Fe4Pd3Pt2 (Imm2)

Fe4Pd3Pt2 was modelled from Fe4Pd5 (I4/mmm) by replacing 40% of the Pd by Pt in an ordered pattern.

r2SCAN: meta-GGA DFT, gave the structure
HSE06: hybrid DFT, at the r2SCAN geometry
PBEsol: plane-wave DFT, relaxed for itself

Computing times, on virtual CPUs of a shared AMD EPYC server
Method | k-points | One run
r2SCAN | 10×10×10 | 3.4 min on 4 CPUs
PBEsol | 10×10×10 | 2.1 min on 4 CPUs
HSE06 | 10×10×10 | 5 min on 16 CPUs
HISS | 10×10×10 | 5.4 min on 16 CPUs
One run is the wall time to compute the 9-atom cell from scratch, at fixed geometry with those k-points, plus any analysis of its bands, orbitals and charges, which differs between methods.

r2SCAN tends to overstate a metal's moments. HSE06 tends to make a metal's bands too wide and its moments too large, so a GGA is often nearer to measurement. The density of states is a broadened average over interpolated bands, and can be 20% or more from the value at the Fermi level itself. Bulk Fe4Pd3Pt2 was computed with parallel spins. At its relaxed geometry under PBEsol, the lower of two antiparallel starts ends within 15 meV per magnetic atom, so the true order is left open.

Method | Formation energy (eV/atom) | Spin moment per atom (μB) | Volume per atom (Å³) | Density of states within 0.4 eV of E_F (states/eV per atom)
r2SCAN | −0.176 | 1.60 | 14.02 | 0.68
HSE06 | n/a | 1.65 | n/a | 0.31
PBEsol | −0.068 | 1.45 | 13.48 | 0.98

It has no band gap in r2SCAN. It has none in HSE06 or HISS either.

At 0 K, the machine-learned potential MACE-MPA-0 finds no imaginary vibration in a supercell of 72 atoms. Its r2SCAN energy of mixing from Fe4Pd5 and Fe4Pt5 in the I4/mmm structure is −16 meV/atom.

The crystal is orthorhombic (Imm2). Its primitive cell in extended XYZ format, in Å:
9
Lattice="-4.0817 3.9649 1.9487 4.0817 -3.9649 1.9487 4.0817 3.9649 -1.9487" pbc="T T T"
Fe -1.421 3.958 1.949
Fe 1.421 3.958 1.949
Fe 0 2.769 0
Fe 0 5.215 0
Pd 0 7.926 0
Pd 1.349 1.354 1.949
Pd -1.349 1.354 1.949
Pt 2.712 2.592 0
Pt 5.452 2.592 0